Trigonal Ta2NbGe3 from first principles

Ta2NbGe3 was modelled from Ta2NbC3 (P-3m1; itself made from TaC by substitution) by replacing C by Ge.

Structure relaxed by r2SCAN in our DFT code. Relaxed separately: PBEsol (our DFT code), the machine-learned potential PET-OMat-S and LDA (VASP).

Computing times, on virtual CPUs of a shared Intel Xeon (Granite Rapids) server
Method | k-points | One run
r2SCAN (our DFT code) | 13×13×5 | 3.1 min on 1 CPU
r2SCAN (VASP) | 13×13×5 | not given
PBEsol (our DFT code) | 13×13×5 | 49 s on 1 CPU
LDA (VASP) | 13×13×5 | not given
rSCAN (VASP) | 13×13×5 | not given
PET-OMat-S | n/a | under 1 s on 1 CPU
One run is the wall time to compute the 6-atom cell from scratch, at fixed geometry with those k-points, plus any analysis of its bands, orbitals and charges, which differs between methods.

A machine-learned potential finds that this structure, once disturbed, distorts and gains at least 251 meV per atom. The density of states is a broadened average over interpolated bands, and can be 20% or more from the value at the Fermi level itself.

The crystal is trigonal (P-3m1). Its primitive cell in extended XYZ format, in Å:
6
Lattice="1.8498 -3.204 0 1.8498 3.204 0 0 0 9.0689" pbc="T T T"
Ge 0 0 0
Ge 1.85 1.068 3.012
Ge 1.85 -1.068 6.056
Nb 0 0 4.534
Ta 1.85 1.068 7.557
Ta 1.85 -1.068 1.512

At 0 K, PBEsol finds no imaginary vibration at the zone centre, though PET-OMat-S finds it unstable, with imaginary vibration in a supercell of 24 atoms (down to 75i cm⁻¹).

Property | r2SCAN | PBEsol | PET-OMat-S | LDA
Formation energy (eV/atom) | 0.004 | −0.013 | 0.039 | −0.031
Volume per atom (Å³) | 17.92 | 17.56 | 18.31 | 17.23
Bulk modulus (GPa) | 158 | 162 | 141 | n/a
Density of states at E_F (states/eV per atom) | 0.61 | 0.65 | n/a | 0.65
Shear modulus (GPa) | 74 | 68 | 42 | n/a
Debye temperature from elasticity (K) | 339 | 324 | 257 | n/a
Highest phonon at Γ (cm⁻¹) | n/a | 255 | 243 | n/a

It has no band gap in r2SCAN, and the states at the Fermi level are mainly Ta d and Nb d.